Relaxed structures: Ga5Al2N5P2

One point defect at a time was put into Ga5Al2N5P2: Al vacancy (4-fold site); Ga-on-Al antisite (3-fold site). The perfect cell has 28 atoms. Its lattice was held, and the atoms relaxed.

Ga5Al2N5P2 (P1), relaxed in r2SCAN (VASP):
28
Lattice="-0.9226 3.355 4.6209 0.9226 3.355 -4.6209 -12.0398 1.6775 -0.0558" pbc="T T T"
Ga 0.901 3.351 -4.515
Ga -4.738 5.034 -3.256
P -8.042 3.355 -2.855
Al -0.99 5.033 -2.468
N -4.764 3.357 -2.174
Ga -10.134 3.351 -1.966
Ga -10.134 6.706 -1.966
N -1.232 3.355 -1.507
Ga -6.453 3.357 -1.192
Ga -6.453 6.712 -1.192
Ga -3.176 3.358 -0.965
N -10.282 5.03 -0.86
N -6.872 1.679 -0.183
N -6.872 5.035 -0.183
Ga -0.022 3.351 0.106
Al -8.733 1.678 0.265
Al -8.733 5.033 0.265
P -3.524 1.68 0.5
P -3.524 5.035 0.5
N -0.28 1.675 1.203
N -0.28 5.03 1.203
Ga -5.661 5.034 1.365
P -8.964 3.355 1.766
Al -1.912 5.033 2.152
N -5.687 3.357 2.447
N -2.154 3.355 3.114
Ga -4.098 3.358 3.656
N -11.205 5.03 3.761

Ga5Al2N5P2 (P1), relaxed in PBEsol (VASP):
28
Lattice="-0.9206 3.3459 4.6119 0.9206 3.3459 -4.6119 -12.0377 1.6729 -0.0605" pbc="T T T"
Ga 0.896 3.345 -4.505
Ga -4.743 5.019 -3.245
P -8.036 3.346 -2.844
Al -0.99 5.019 -2.459
N -4.762 3.346 -2.17
Ga -10.139 3.345 -1.97
Ga -10.139 6.691 -1.97
N -1.234 3.346 -1.495
Ga -6.441 3.346 -1.184
Ga -6.441 6.692 -1.184
Ga -3.173 3.346 -0.972
N -10.294 5.018 -0.871
N -6.861 1.673 -0.185
N -6.861 5.019 -0.185
Ga -0.025 3.345 0.107
Al -8.731 1.673 0.241
Al -8.731 5.019 0.241
P -3.529 1.673 0.502
P -3.529 5.019 0.502
N -0.275 1.672 1.194
N -0.275 5.018 1.194
Ga -5.664 5.019 1.367
P -8.957 3.346 1.768
Al -1.911 5.019 2.153
N -5.683 3.346 2.442
N -2.155 3.346 3.117
Ga -4.094 3.346 3.639
N -11.214 5.018 3.74

A neutral Al vacancy (4-fold site) in Ga5Al2N5P2 (P1), 28-atom cell, spin-polarized, relaxed in r2SCAN (VASP) (doubtful: the result may have an error that comes from the set-up or the analysis):
27
Lattice="-0.9226 3.355 4.6209 0.9226 3.355 -4.6209 -12.0398 1.6775 -0.0558" pbc="T T T"
Ga -11.148 5.036 -4.509
Ga -4.764 5.036 -3.187
Al -0.956 5.037 -2.438
N -4.789 3.319 -2.179
Ga -10.095 3.36 -1.913
Ga -10.104 6.706 -1.914
N -1.291 3.351 -1.526
Ga -6.518 3.333 -1.182
Ga -6.503 6.73 -1.174
Ga -3.199 3.345 -1.026
N -10.432 5.03 -1.029
N -6.652 5.03 -0.301
N -6.899 1.678 -0.081
Ga -12.047 5.03 0.03
Al -8.743 1.675 0.266
P -3.538 1.692 0.547
P -3.482 5.024 0.522
N -0.272 1.707 1.211
N -0.257 5.005 1.206
Ga -5.667 5.031 1.327
P -8.955 3.836 1.693
P -8.955 6.212 1.679
Al -1.858 5.032 2.183
N -5.689 3.393 2.457
N -2.156 3.362 3.142
Ga -4.095 3.372 3.626
N -11.223 5.033 3.85

A neutral Al vacancy (4-fold site) in Ga5Al2N5P2 (P1), 28-atom cell, spin-polarized, relaxed in PBEsol (VASP) (doubtful: the result may have an error that comes from the set-up or the analysis):
27
Lattice="-0.9206 3.3459 4.6119 0.9206 3.3459 -4.6119 -12.0377 1.6729 -0.0605" pbc="T T T"
Ga -11.149 5.022 -4.502
Ga -4.77 5.024 -3.182
Al -0.95 5.024 -2.426
N -4.794 3.312 -2.177
Ga -10.088 3.348 -1.914
Ga -10.097 6.683 -1.917
N -1.287 3.343 -1.509
Ga -6.521 3.333 -1.178
Ga -6.504 6.707 -1.172
Ga -3.199 3.337 -1.03
N -10.429 5.012 -1.032
N -6.674 5.018 -0.294
N -6.888 1.675 -0.089
Ga -12.038 5.016 0.029
Al -8.741 1.669 0.247
P -3.487 5.012 0.529
P -3.539 1.688 0.551
N -0.26 1.702 1.206
N -0.246 4.99 1.201
Ga -5.682 5.018 1.322
P -8.945 3.833 1.674
P -8.946 6.184 1.655
Al -1.851 5.019 2.187
N -5.691 3.384 2.451
N -2.154 3.353 3.148
Ga -4.095 3.363 3.608
N -11.232 5.017 3.827

A neutral Ga-on-Al antisite (3-fold site) in Ga5Al2N5P2 (P1), 28-atom cell, relaxed in r2SCAN (VASP):
28
Lattice="-0.9226 3.355 4.6209 0.9226 3.355 -4.6209 -12.0398 1.6775 -0.0558" pbc="T T T"
Ga -11.129 5.034 -4.577
Ga -4.737 5.032 -3.255
P -8.031 3.356 -2.856
Al -0.986 5.033 -2.473
N -4.763 3.359 -2.168
Ga -10.125 3.353 -1.97
Ga -10.132 6.708 -1.969
N -1.244 3.396 -1.478
Ga -6.452 3.358 -1.188
Ga -6.456 6.709 -1.187
Ga -3.176 3.358 -0.96
N -10.277 5.029 -0.867
N -6.869 1.679 -0.182
N -6.873 5.033 -0.179
Ga -12.052 5.028 0.043
Al -8.731 1.678 0.264
Al -8.735 5.033 0.265
P -3.521 1.679 0.501
P -3.558 5.033 0.495
N -12.268 6.709 1.125
N -0.277 1.677 1.197
Ga -5.679 5.033 1.382
P -8.962 3.355 1.765
Ga -1.943 5.032 2.112
N -5.689 3.352 2.453
N -2.168 3.314 3.143
Ga -4.1 3.354 3.662
N -11.199 5.034 3.754

A neutral Ga-on-Al antisite (3-fold site) in Ga5Al2N5P2 (P1), 28-atom cell, relaxed in PBEsol (VASP):
28
Lattice="-0.9206 3.3459 4.6119 0.9206 3.3459 -4.6119 -12.0377 1.6729 -0.0605" pbc="T T T"
Ga -11.132 5.023 -4.572
Ga -4.743 5.019 -3.243
P -8.026 3.347 -2.845
Al -0.987 5.019 -2.464
N -4.761 3.348 -2.164
Ga -10.132 3.347 -1.973
Ga -10.139 6.692 -1.972
N -1.245 3.379 -1.471
Ga -6.44 3.347 -1.179
Ga -6.444 6.689 -1.178
Ga -3.173 3.346 -0.968
N -10.289 5.017 -0.877
N -6.859 1.674 -0.183
N -6.862 5.017 -0.18
Ga -12.053 5.016 0.04
Al -8.73 1.673 0.24
Al -8.733 5.019 0.242
P -3.527 1.673 0.503
P -3.56 5.018 0.496
N -12.267 6.692 1.114
N -0.272 1.674 1.19
Ga -5.681 5.018 1.383
P -8.956 3.345 1.768
Ga -1.939 5.019 2.11
N -5.686 3.343 2.449
N -2.167 3.312 3.142
Ga -4.095 3.344 3.645
N -11.208 5.022 3.735
